Relaxed structures: CoNi2Si6

Films of CoNi2Si6 with (11-20) faces were cut to different thicknesses. Each has the bulk's composition, and bare surfaces. Indices refer to the conventional cell of the ordered crystal (P-3m1). On the cubic axes of the simpler crystal in which Co and Ni aren't told apart, (11-20) is of the type {110}. The in-plane lattice was held at the bulk's, and all atoms relaxed.

The (11-20) surface of CoNi2Si6 (P-3m1), 3.8 Å film, relaxed in PBE (VASP):
18
Lattice="9.3331 0 0 0 6.617 0 0 0 14.9101" pbc="T T F"
Ni 1.544 1.076 6.4
Ni 7.789 5.541 6.4
Co 4.667 3.308 6.455
Si 3.943 1.067 6.572
Si 8.481 1.201 6.565
Si 7.015 3.26 6.573
Si 2.318 3.357 6.573
Si 0.853 5.416 6.565
Si 5.39 5.55 6.572
Si 2.318 0.048 8.337
Si 0.853 2.107 8.345
Si 5.39 2.242 8.338
Si 3.943 4.375 8.338
Si 8.481 4.51 8.345
Si 7.015 6.569 8.337
Co 4.667 0 8.455
Ni 7.789 2.232 8.51
Ni 1.544 4.385 8.51

The (11-20) surface of CoNi2Si6 (P-3m1), 5.7 Å film, relaxed in PBE (VASP):
27
Lattice="9.3331 0 0 0 6.617 0 0 0 16.8202" pbc="T T F"
Si 8.478 1.182 6.4
Si 0.855 5.435 6.4
Ni 1.545 1.104 6.522
Si 3.936 1.083 6.517
Si 7.021 3.23 6.461
Co 4.667 3.308 6.53
Si 2.312 3.387 6.461
Si 5.398 5.534 6.517
Ni 7.788 5.513 6.522
Co 4.667 0 8.41
Si 6.984 0.015 8.41
Si 0.803 2.208 8.41
Si 5.432 2.227 8.41
Ni 7.812 2.19 8.41
Ni 1.521 4.427 8.41
Si 3.901 4.39 8.41
Si 8.53 4.409 8.41
Si 2.349 6.602 8.41
Ni 1.545 1.104 10.298
Si 3.936 1.083 10.304
Co 4.667 3.308 10.29
Si 5.398 5.534 10.304
Ni 7.788 5.513 10.298
Si 8.478 1.182 10.42
Si 7.021 3.23 10.359
Si 2.312 3.387 10.359
Si 0.855 5.435 10.42

The (11-20) surface of CoNi2Si6 (P-3m1), 7.6 Å film, relaxed in PBE (VASP):
36
Lattice="9.3331 0 0 0 6.617 0 0 0 18.7302" pbc="T T F"
Ni 1.552 1.082 6.441
Ni 7.781 5.535 6.441
Si 3.96 1.055 6.5
Si 8.468 1.201 6.471
Si 7.013 3.237 6.501
Co 4.667 3.308 6.476
Si 2.32 3.38 6.501
Si 0.865 5.416 6.471
Si 5.373 5.562 6.5
Si 6.966 0.012 8.337
Si 0.799 2.188 8.315
Si 8.534 4.429 8.315
Si 2.367 6.605 8.337
Si 5.398 2.225 8.364
Si 3.935 4.392 8.364
Co 4.667 0 8.468
Ni 7.794 2.214 8.515
Ni 1.539 4.403 8.515
Ni 1.539 1.094 10.215
Ni 7.794 5.523 10.215
Co 4.667 3.308 10.262
Si 3.935 1.084 10.366
Si 8.534 1.121 10.415
Si 2.367 3.297 10.394
Si 6.966 3.32 10.394
Si 0.799 5.496 10.415
Si 5.398 5.533 10.366
Si 2.32 0.071 12.229
Si 5.373 2.253 12.23
Si 3.96 4.364 12.23
Si 7.013 6.546 12.229
Co 4.667 0 12.254
Si 0.865 2.107 12.259
Ni 7.781 2.226 12.289
Ni 1.552 4.391 12.289
Si 8.468 4.51 12.259
